Computed properties of TlPS2Se2 (P1)

This crystal was derived from InPS2Se2 (P1) by replacing In by Tl.

Method
r2SCAN: meta-GGA DFT (our DFT code), gave the structure
HSE06: hybrid DFT (VASP), relaxed for itself
PBEsol: plane-wave DFT (our DFT code), relaxed for itself

Computing times, on virtual CPUs of a shared AMD EPYC server
Method | k-points | One run
r2SCAN (our DFT code) | 6×6×6 | 1.9 min on 1 CPU
PBEsol (our DFT code) | 6×6×6 | 72 s on 1 CPU
r2SCAN+SOC (our DFT code) | 6×6×6 | 3 min on 2 CPUs
B1WC (VASP) | 3×3×3 | not given
HSE06 (VASP) | 3×3×3 | not given
One run is the wall time to compute the 6-atom cell from scratch, at fixed geometry with those k-points, plus any analysis of its bands, orbitals and charges, which differs between methods. Semilocal runs correct the energies, forces and stresses of B1WC (VASP) and HSE06 (VASP) for a coarse k-mesh, and a single run's time leaves them out.

Spin-orbit coupling is left out of the properties listed below, though the crystal holds Tl. The formation energy's elemental references include orthorhombic P and the S8 molecule. The HSE06 k-mesh is coarse, which can put its gap about 0.05 eV off.

Structure
Triclinic, P1 (No. 1), with a = 5.940 Å, b = 5.947 Å, c = 6.221 Å, α = 117.5°, β = 117.3°, γ = 90.2°
P (0.752, 0.236, 0.500)
S (0.821, 0.899, 0.265), (0.633, 0.166, 0.729)
Se (0.121, 0.552, 0.746), (0.446, 0.377, 0.261)
Tl (0.005, 0.001, 0.000)

Tl has 2 S at 2.61 to 2.62 and 2 Se at 2.68 to 2.69 Å; P has 2 S at 2.04 and 2 Se at 2.21 to 2.22 Å.

Properties
Property | Method and value
Band gap (eV) | r2SCAN gives 1.36, HSE06 gives 2.12, PBEsol gives 0.90
Formation energy (eV/atom) | r2SCAN gives −0.241, HSE06 gives −0.202, PBEsol gives −0.155
Volume per atom (Å³) | r2SCAN gives 27.76, HSE06 gives 28.09, PBEsol gives 26.22
Mean static permittivity | r2SCAN gives 13.5
Bulk modulus (GPa) | PBEsol gives 19
Long-wavelength refractive index | r2SCAN gives 2.69

In r2SCAN the valence edge is mainly Se p and S p; the conduction edge is mainly Tl s, Se p and S p.

Stability
At 0 K, r2SCAN finds no imaginary vibration at the zone centre.